Relaxed structures: Cu2O

Biaxial strain was applied to Cu2O in the (110) plane. Positive strain is tensile. The atoms and the rest of the lattice relaxed, so that the only stress is the imposed one.

Cu2O (Pn-3m), relaxed in PBEsol+U (VASP):
{"group": "Pn-3m", "origin": 2, "cell": {"a": 4.205}, "sites": [["Cu", "4c", 0, 0, 0.5], ["O", "2a", 0.25, 0.25, 0.25]]}

Cu2O (Pn-3m), +1% biaxial strain in the (110) plane, relaxed in r2SCAN (our DFT code):
{"group": "Cmme", "cell": {"a": 5.897, "b": 6.065, "c": 4.288}, "sites": [["Cu", "4d", 0, 0, 0.5], ["Cu", "4e", 0.25, 0.25, 0], ["O", "4g", 0, 0.25, 0.7437]]}

Cu2O (Pn-3m), +1% biaxial strain in the (110) plane, relaxed in PBEsol (our DFT code):
{"group": "Cmme", "cell": {"a": 5.861, "b": 6.031, "c": 4.265}, "sites": [["Cu", "4d", 0, 0, 0.5], ["Cu", "4e", 0.25, 0.25, 0], ["O", "4g", 0, 0.25, 0.7434]]}

Cu2O (Pn-3m), +1% biaxial strain in the (110) plane, relaxed in PBEsol+U (VASP):
{"group": "Cmme", "cell": {"a": 5.838, "b": 6.006, "c": 4.247}, "sites": [["Cu", "4d", 0, 0, 0.5], ["Cu", "4e", 0.25, 0.25, 0], ["O", "4g", 0, 0.25, 0.7436]]}

Cu2O (Pn-3m), +2% biaxial strain in the (110) plane, relaxed in r2SCAN (our DFT code):
{"group": "Cmme", "cell": {"a": 5.789, "b": 6.125, "c": 4.331}, "sites": [["Cu", "4d", 0, 0, 0.5], ["Cu", "4e", 0.25, 0.25, 0], ["O", "4g", 0, 0.25, 0.7377]]}

Cu2O (Pn-3m), +2% biaxial strain in the (110) plane, relaxed in PBEsol (our DFT code):
{"group": "Cmme", "cell": {"a": 5.751, "b": 6.091, "c": 4.307}, "sites": [["Cu", "4d", 0, 0, 0.5], ["Cu", "4e", 0.25, 0.25, 0], ["O", "4g", 0, 0.25, 0.7372]]}

Cu2O (Pn-3m), +2% biaxial strain in the (110) plane, relaxed in PBEsol+U (VASP):
{"group": "Cmme", "cell": {"a": 5.727, "b": 6.065, "c": 4.289}, "sites": [["Cu", "4d", 0, 0, 0.5], ["Cu", "4e", 0.25, 0.25, 0], ["O", "4g", 0, 0.25, 0.7374]]}

Cu2O (Pn-3m), +3% biaxial strain in the (110) plane, relaxed in r2SCAN (our DFT code):
{"group": "Cmme", "cell": {"a": 5.684, "b": 6.185, "c": 4.373}, "sites": [["Cu", "4d", 0, 0, 0.5], ["Cu", "4e", 0.25, 0.25, 0], ["O", "4g", 0, 0.25, 0.7322]]}

Cu2O (Pn-3m), +3% biaxial strain in the (110) plane, relaxed in PBEsol (our DFT code):
{"group": "Cmme", "cell": {"a": 5.644, "b": 6.151, "c": 4.349}, "sites": [["Cu", "4d", 0, 0, 0.5], ["Cu", "4e", 0.25, 0.25, 0], ["O", "4g", 0, 0.25, 0.7315]]}

Cu2O (Pn-3m), +3% biaxial strain in the (110) plane, relaxed in PBEsol+U (VASP):
{"group": "Cmme", "cell": {"a": 5.621, "b": 6.125, "c": 4.331}, "sites": [["Cu", "4d", 0, 0, 0.5], ["Cu", "4e", 0.25, 0.25, 0], ["O", "4g", 0, 0.25, 0.7318]]}

Cu2O (Pn-3m), +3% biaxial strain in the (110) plane, other dimensions held, relaxed in r2SCAN (our DFT code):
{"group": "Cmme", "cell": {"a": 6.005, "b": 6.185, "c": 4.373}, "sites": [["Cu", "4d", 0, 0, 0.5], ["Cu", "4e", 0.25, 0.25, 0], ["O", "4g", 0, 0.25, 0.744]]}

Cu2O (Pn-3m), +3% biaxial strain in the (110) plane, other dimensions held, relaxed in PBEsol (our DFT code):
{"group": "Cmme", "cell": {"a": 5.972, "b": 6.151, "c": 4.349}, "sites": [["Cu", "4d", 0, 0, 0.5], ["Cu", "4e", 0.25, 0.25, 0], ["O", "4g", 0, 0.25, 0.7438]]}

Cu2O (Pn-3m), +3% biaxial strain in the (110) plane, other dimensions held, relaxed in PBEsol+U (VASP):
{"group": "Cmme", "cell": {"a": 5.947, "b": 6.125, "c": 4.331}, "sites": [["Cu", "4d", 0, 0, 0.5], ["Cu", "4e", 0.25, 0.25, 0], ["O", "4g", 0, 0.25, 0.7439]]}
